Relaxed structures: NbO

In NbO, every O atom was replaced by C, N or S. Each began in the structure of NbO, and the atoms and the lattice relaxed within its symmetry.

NbO (Pm-3m), relaxed in rMS-RPBEl (VASP):
{"group": "Pm-3m", "cell": {"a": 4.223}, "sites": [["Nb", "3c", 0, 0.5, 0.5], ["O", "3d", 0, 0, 0.5]]}

NbO (Pm-3m), relaxed in r2SCAN+rVV10 (VASP):
{"group": "Pm-3m", "cell": {"a": 4.243}, "sites": [["Nb", "3c", 0, 0.5, 0.5], ["O", "3d", 0, 0, 0.5]]}

NbO (Pm-3m), relaxed in optB88-vdW (CP2K):
{"group": "Pm-3m", "cell": {"a": 4.232}, "sites": [["Nb", "3c", 0, 0.5, 0.5], ["O", "3d", 0, 0, 0.5]]}

NbC (Pm-3m), relaxed in rMS-RPBEl (VASP):
{"group": "Pm-3m", "cell": {"a": 4.372}, "sites": [["C", "3d", 0, 0, 0.5], ["Nb", "3c", 0, 0.5, 0.5]]}

NbC (Pm-3m), relaxed in r2SCAN+rVV10 (VASP):
{"group": "Pm-3m", "cell": {"a": 4.385}, "sites": [["C", "3d", 0, 0, 0.5], ["Nb", "3c", 0, 0.5, 0.5]]}

NbC (Pm-3m), relaxed in HSE06 (our DFT code):
{"group": "Pm-3m", "cell": {"a": 4.354}, "sites": [["C", "3d", 0, 0, 0.5], ["Nb", "3c", 0, 0.5, 0.5]]}

NbC (Pm-3m), relaxed in optB88-vdW (CP2K):
{"group": "Pm-3m", "cell": {"a": 4.378}, "sites": [["C", "3d", 0, 0, 0.5], ["Nb", "3c", 0, 0.5, 0.5]]}

NbN (Pm-3m), relaxed in LDA (our DFT code):
{"group": "Pm-3m", "cell": {"a": 4.195}, "sites": [["N", "3d", 0, 0, 0.5], ["Nb", "3c", 0, 0.5, 0.5]]}

NbN (Pm-3m), relaxed in rMS-RPBEl (VASP):
{"group": "Pm-3m", "cell": {"a": 4.246}, "sites": [["N", "3d", 0, 0, 0.5], ["Nb", "3c", 0, 0.5, 0.5]]}

NbN (Pm-3m), relaxed in r2SCAN+rVV10 (VASP):
{"group": "Pm-3m", "cell": {"a": 4.266}, "sites": [["N", "3d", 0, 0, 0.5], ["Nb", "3c", 0, 0.5, 0.5]]}

NbN (Pm-3m), relaxed in HSE06 (our DFT code):
{"group": "Pm-3m", "cell": {"a": 4.218}, "sites": [["N", "3d", 0, 0, 0.5], ["Nb", "3c", 0, 0.5, 0.5]]}

NbN (Pm-3m), relaxed in optB88-vdW (CP2K):
{"group": "Pm-3m", "cell": {"a": 4.259}, "sites": [["N", "3d", 0, 0, 0.5], ["Nb", "3c", 0, 0.5, 0.5]]}

NbS (Pm-3m), unstable to distortion according to a learned potential, relaxed in r2SCAN (our DFT code):
{"group": "Pm-3m", "cell": {"a": 4.819}, "sites": [["Nb", "3c", 0, 0.5, 0.5], ["S", "3d", 0, 0, 0.5]]}

NbS (Pm-3m), unstable to distortion according to a learned potential, relaxed in PBEsol (VASP):
{"group": "Pm-3m", "cell": {"a": 4.773}, "sites": [["Nb", "3c", 0, 0.5, 0.5], ["S", "3d", 0, 0, 0.5]]}

NbS (Pm-3m), unstable to distortion according to a learned potential, relaxed in LDA (our DFT code):
{"group": "Pm-3m", "cell": {"a": 4.748}, "sites": [["Nb", "3c", 0, 0.5, 0.5], ["S", "3d", 0, 0, 0.5]]}

NbS (Pm-3m), unstable to distortion according to a learned potential, relaxed in rMS-RPBEl (VASP):
{"group": "Pm-3m", "cell": {"a": 4.813}, "sites": [["Nb", "3c", 0, 0.5, 0.5], ["S", "3d", 0, 0, 0.5]]}

NbS (Pm-3m), unstable to distortion according to a learned potential, relaxed in r2SCAN+rVV10 (VASP):
{"group": "Pm-3m", "cell": {"a": 4.828}, "sites": [["Nb", "3c", 0, 0.5, 0.5], ["S", "3d", 0, 0, 0.5]]}

NbS (Pm-3m), unstable to distortion according to a learned potential, relaxed in HSE06 (our DFT code):
{"group": "Pm-3m", "cell": {"a": 4.786}, "sites": [["Nb", "3c", 0, 0.5, 0.5], ["S", "3d", 0, 0, 0.5]]}

NbS (Pm-3m), unstable to distortion according to a learned potential, relaxed in optB88-vdW (CP2K):
{"group": "Pm-3m", "cell": {"a": 4.834}, "sites": [["Nb", "3c", 0, 0.5, 0.5], ["S", "3d", 0, 0, 0.5]]}

NbN (Pm-3m), held on the lattice of NbO, relaxed in r2SCAN (our DFT code):
{"group": "Pm-3m", "cell": {"a": 4.218}, "sites": [["N", "3d", 0, 0, 0.5], ["Nb", "3c", 0, 0.5, 0.5]]}

NbN (Pm-3m), held on the lattice of NbO, relaxed in PBEsol (VASP):
{"group": "Pm-3m", "cell": {"a": 4.189}, "sites": [["N", "3d", 0, 0, 0.5], ["Nb", "3c", 0, 0.5, 0.5]]}

NbN (Pm-3m), held on the lattice of NbO, relaxed in LDA (our DFT code):
{"group": "Pm-3m", "cell": {"a": 4.163}, "sites": [["N", "3d", 0, 0, 0.5], ["Nb", "3c", 0, 0.5, 0.5]]}

NbN (Pm-3m), held on the lattice of NbO, relaxed in rMS-RPBEl (VASP):
{"group": "Pm-3m", "cell": {"a": 4.223}, "sites": [["N", "3d", 0, 0, 0.5], ["Nb", "3c", 0, 0.5, 0.5]]}

NbN (Pm-3m), held on the lattice of NbO, relaxed in r2SCAN+rVV10 (VASP):
{"group": "Pm-3m", "cell": {"a": 4.243}, "sites": [["N", "3d", 0, 0, 0.5], ["Nb", "3c", 0, 0.5, 0.5]]}

NbN (Pm-3m), held on the lattice of NbO, relaxed in HSE06 (our DFT code):
{"group": "Pm-3m", "cell": {"a": 4.197}, "sites": [["N", "3d", 0, 0, 0.5], ["Nb", "3c", 0, 0.5, 0.5]]}

NbN (Pm-3m), held on the lattice of NbO, relaxed in optB88-vdW (CP2K):
{"group": "Pm-3m", "cell": {"a": 4.232}, "sites": [["N", "3d", 0, 0, 0.5], ["Nb", "3c", 0, 0.5, 0.5]]}
